Relaxed structures: Sn5SSe4

Films of Sn5SSe4 were cut with (100) or (110) faces. Each has the bulk's composition, and bare surfaces. Indices refer to the conventional cell of the ordered crystal (C2/m). On the cubic axes of the simpler crystal in which S and Se aren't told apart, (100) is of the type {211} and (110) is of the type {321}. The in-plane lattice was held at the bulk's, and all atoms relaxed.

The (100) surface of Sn5SSe4 (C2/m), 12.1 Å film, relaxed in r2SCAN (VASP):
20
Lattice="10.3555 0 0 0 4.2295 0 0 0 23.7986" pbc="T T F"
Se 5.477 2.115 5.988
Sn 6.811 0 7.057
Sn 9.577 2.115 7.105
Se 0.916 0 7.768
Sn 3.656 2.115 8.294
Se 5.234 0 9.304
S 8.696 2.115 9.576
Sn 10.256 0 10.371
Se 2.355 2.115 11.059
Sn 6.685 2.115 11.496
Sn 3.646 0 12.302
Se 7.976 0 12.739
Sn 0.075 2.115 13.428
S 1.635 0 14.222
Se 5.097 2.115 14.494
Sn 6.675 0 15.505
Se 9.416 2.115 16.03
Sn 0.754 0 16.693
Sn 3.52 2.115 16.742
Se 4.854 0 17.811

The (100) surface of Sn5SSe4 (C2/m), 12.1 Å film, relaxed in PBEsol (VASP):
20
Lattice="10.2297 0 0 0 4.1813 0 0 0 23.7986" pbc="T T F"
Se 5.584 2.091 6.206
Sn 9.613 2.091 7.179
Sn 6.912 0 7.31
Se 1.098 0 7.875
Sn 3.656 2.091 8.395
Se 5.234 0 9.507
S 8.612 2.091 9.58
Sn 10.18 0 10.442
Se 2.267 2.091 11.054
Sn 6.586 2.091 11.5
Sn 3.62 0 12.299
Se 7.939 0 12.745
Sn 0.026 2.091 13.357
S 1.594 0 14.219
Se 4.972 2.091 14.291
Sn 6.55 0 15.403
Se 9.107 2.091 15.924
Sn 3.293 2.091 16.488
Sn 0.593 0 16.62
Se 4.621 0 17.593

The (110) surface of Sn5SSe4 (C2/m), 7.9 Å film, relaxed in r2SCAN (VASP):
20
Lattice="7.3191 0.0051 0 -2.448 9.1332 0 0 0 20.1428" pbc="T T F"
Se 1.418 1.325 6.589
Sn 3.402 5.901 6.682
Se 4.771 3.672 7.084
Sn 0.021 8.151 7.452
Sn 6.408 0.82 7.918
S 1.358 5.112 8.186
Se 4.908 7.384 8.602
Sn 2.577 2.792 8.666
Sn -1.053 4.584 9.395
Se 1.321 9.005 9.863
Se -0.119 2.087 10.28
Sn 2.255 6.508 10.748
Se 3.613 3.712 11.541
Sn -1.376 8.3 11.477
S -0.157 5.98 11.957
Sn 4.561 1.143 12.224
Sn 1.181 2.941 12.691
Se 3.749 7.425 13.059
Sn 5.119 5.196 13.461
Se 2.231 0.633 13.554

The (110) surface of Sn5SSe4 (C2/m), 7.9 Å film, relaxed in PBEsol (VASP):
20
Lattice="7.2343 0.0025 0 -2.4228 9.025 0 0 0 20.1428" pbc="T T F"
Se 1.343 1.261 6.604
Sn 3.388 5.746 6.781
Se 4.716 3.468 7.196
Sn -0.006 7.987 7.485
Sn 6.25 0.803 7.956
S 1.3 5.102 8.242
Sn 2.467 2.681 8.723
Se 4.829 7.209 8.738
Sn -1.096 4.516 9.515
Se 1.301 8.988 9.793
Se -0.117 1.971 10.35
Sn 2.28 6.443 10.627
Se 3.59 3.752 11.405
Sn -1.283 8.277 11.42
S -0.116 5.857 11.901
Sn 4.591 1.133 12.187
Sn 1.19 2.972 12.658
Se 3.702 7.493 12.947
Sn 5.031 5.216 13.362
Se 2.264 0.673 13.539
